VZr4Ti3Si8 (Pm)

This crystal was built from HfZr4Ti3Si8 (Pm; itself made from TiSi by substitution) by replacing Hf by V.

We optimised the atoms and lattice with plane-wave PBE in VASP, keeping the symmetry. For comparison we relaxed it with the machine-learned potential MACE-MPA-0.

Computing times, on virtual CPUs of a shared server
Method | k-points | One run
PBE (VASP) | 4×8×3 | 3.1 min on 6 CPUs
MACE-MPA-0 | n/a | under 1 s on 1 CPU
One run is the wall time to compute the 16-atom cell from scratch, at fixed geometry with those k-points, plus any analysis of its bands, orbitals and charges, which differs between methods.

The density of states is a broadened average over interpolated bands, and can be 20% or more from the value at the Fermi level itself.

The crystal is monoclinic (Pm). Its primitive cell in POSCAR format:
VZr4Ti3Si8
1.0
0 6.762 0.0298
3.7272 0 0
0 -0.0021 -10.2827
Si Ti Zr V
8 3 4 1
Direct
0.558 0 0.4383
0.4563 0.5 0.056
0.951 0.5 0.1799
0.0323 0 0.3239
0.5385 0 0.9151
0.4707 0.5 0.583
0.9516 0.5 0.6831
0.0431 0 0.8203
0.8264 0.5 0.4419
0.6861 0 0.6876
0.8206 0.5 0.9328
0.6695 0 0.1829
0.3276 0.5 0.315
0.1716 0 0.061
0.1808 0 0.5678
0.3161 0.5 0.8114

Property | Method and value
Formation energy (eV/atom) | PBE gives −0.770, MACE-MPA-0 gives −0.783
Volume per atom (Å³) | PBE gives 16.20, MACE-MPA-0 gives 16.12
Bulk modulus (GPa) | MACE-MPA-0 gives 147
Density of states within 0.4 eV of E_F (states/eV per atom) | PBE gives 0.45

It has no band gap in PBE, and the states at the Fermi level are mainly Ti d, V d and Zr d.

At 0 K, MACE-MPA-0 finds no imaginary vibration in a supercell of 64 atoms.